Trigonal In5GaP4Sb2 from first principles

The starting structure is that of InP (F-43m), with 1/6 of the In replaced by Ga and 1/3 of the P replaced by Sb in one ordered arrangement.

r2SCAN: meta-GGA DFT (our DFT code), gave the structure
PBEsol: plane-wave DFT (our DFT code), relaxed for itself

Computing times, on virtual CPUs of a shared AMD EPYC server
Method | k-points | One run
r2SCAN (our DFT code) | 9×9×2 | 2.1 min on 1 CPU
PBEsol (our DFT code) | 9×9×2 | 79 s on 1 CPU
MGGAC (VASP) | 9×9×2 | not given
r2SCAN+rVV10 (our DFT code) | 9×9×2 | 65 s on 1 CPU
CAM-B3LYP (VASP) | 5×5×1 | not given
HSE06 (our DFT code) | 9×9×2 | 84 s on 8 CPUs
One run is the wall time to compute the 12-atom cell from scratch, at fixed geometry with those k-points, plus any analysis of its bands, orbitals and charges, which differs between methods.

The formation energy's elemental references include orthorhombic P. For the thermal conductivity, force constants were fitted to randomly displaced supercells, with k-meshes of their own, for the phonons' Boltzmann equation with three-phonon, four-phonon and isotope scattering. The crystal is perfect, ordered and at its 0 K volume, and conduction and scattering by electrons are left out. With r2SCAN or PBEsol, half of about 90 measured crystals came within a fifth and nine in ten within a factor of 2, not counting the softest and most anharmonic, for which no value is given. Where a gap was too narrow for Born charges, long-range dipole forces are left out, which in tests changed a value by up to about 10%. A random alloy can conduct several times less than an ordered one, and tens of times less if its masses differ widely. A learned potential lacks long-range dipole forces, and is typically 10 to 25% from DFT.

The crystal is trigonal (P3m1). Its primitive cell in extended XYZ format, in Å:
12
Lattice="4.2711 0 0 -2.1356 3.6989 0 0 0 21.1018" pbc="T T T"
P 0 0 2.499
P 0 2.466 5.864
P 0 0 13.216
P 2.136 1.233 20.58
Ga 0 0 0.132
In 0 2.466 3.299
In 2.136 1.233 6.674
In 0 0 10.671
In 0 2.466 14.029
In 2.136 1.233 18.032
Sb 2.136 1.233 9.493
Sb 0 2.466 16.847

Formation energy (eV/atom): r2SCAN gives −0.261, PBEsol gives −0.112
Volume per atom (Å³): r2SCAN gives 27.78, PBEsol gives 27.36
Mean lattice thermal conductivity at 300 K (W/(m K)): r2SCAN gives 9.1, PBEsol gives 6.5
Bulk modulus (GPa): PBEsol gives 57

It has no band gap in r2SCAN. It has none in HSE06 either.

At 0 K, r2SCAN finds no imaginary vibration at the zone centre.